Computed properties of InSbTe4 (C2/m)

The starting structure is a calculated one from the Alexandria database (agm003750601).

How was it computed?
We optimised the atoms and lattice with plane-wave PBEsol in VASP, keeping the symmetry. We then ran the hybrid HSE06 (VASP) on the result. For comparison we relaxed it with the machine-learned potential PET-OMAD-S.

Computing times, on virtual CPUs of a shared Intel Xeon server
Method | k-points | One run
PBEsol (VASP) | 9×9×9 | not given
r2SCAN (GPAW) | 9×9×9 | 14 min on 8 CPUs
mBEEF (VASP) | 9×9×9 | not given
HSE06 (VASP) | 8×8×8 | not given
PET-OMAD-S | n/a | under 1 s on 1 CPU
One run is the wall time to compute the 6-atom cell from scratch, at fixed geometry with those k-points, plus any analysis of its bands, orbitals and charges, which differs between methods. HSE06 (VASP) takes its exact exchange from every second k-point along each axis.

HSE06 tends to make a metal's bands too wide and its moments too large, so a GGA is often nearer to measurement. The density of states is a broadened average over interpolated bands, and can be 20% or more from the value at the Fermi level itself.

What does the calculation predict?
Formation energy (eV/atom): PBEsol gives −0.106, PET-OMAD-S gives −0.126
Volume per atom (Å³): PBEsol gives 30.05, PET-OMAD-S gives 29.94
Bulk modulus (GPa): PBEsol gives 54, PET-OMAD-S gives 50
Density of states at E_F (states/eV per atom): PBEsol gives 0.58, HSE06 gives 0.48
Shear modulus (GPa): PBEsol gives 10, PET-OMAD-S gives 12
Debye temperature from elasticity (K): PBEsol gives 128, PET-OMAD-S gives 145
Highest phonon at Γ (cm⁻¹): PBEsol gives 142, PET-OMAD-S gives 157

It has no band gap in PBEsol, and the states at the Fermi level are mainly Te p. It has none in HSE06 either. r2SCAN in the program VASP has no result, as it relaxes the parent to another structure.

What is known of its stability?
At 0 K, PBEsol finds no imaginary vibration at the zone centre.

Where are the atoms?
{"space_group": "C2/m (No. 12)", "abc_angstrom": [13.334, 4.323, 7.511], "angles": [90, 123.62, 90], "sites": [["In", "2a", 0, 0, 0], ["Sb", "2d", 0, 0.5, 0.5], ["Te", "4i", 0.1576, 0, 0.4874], ["Te", "4i", 0.3503, 0, 0.0147]]}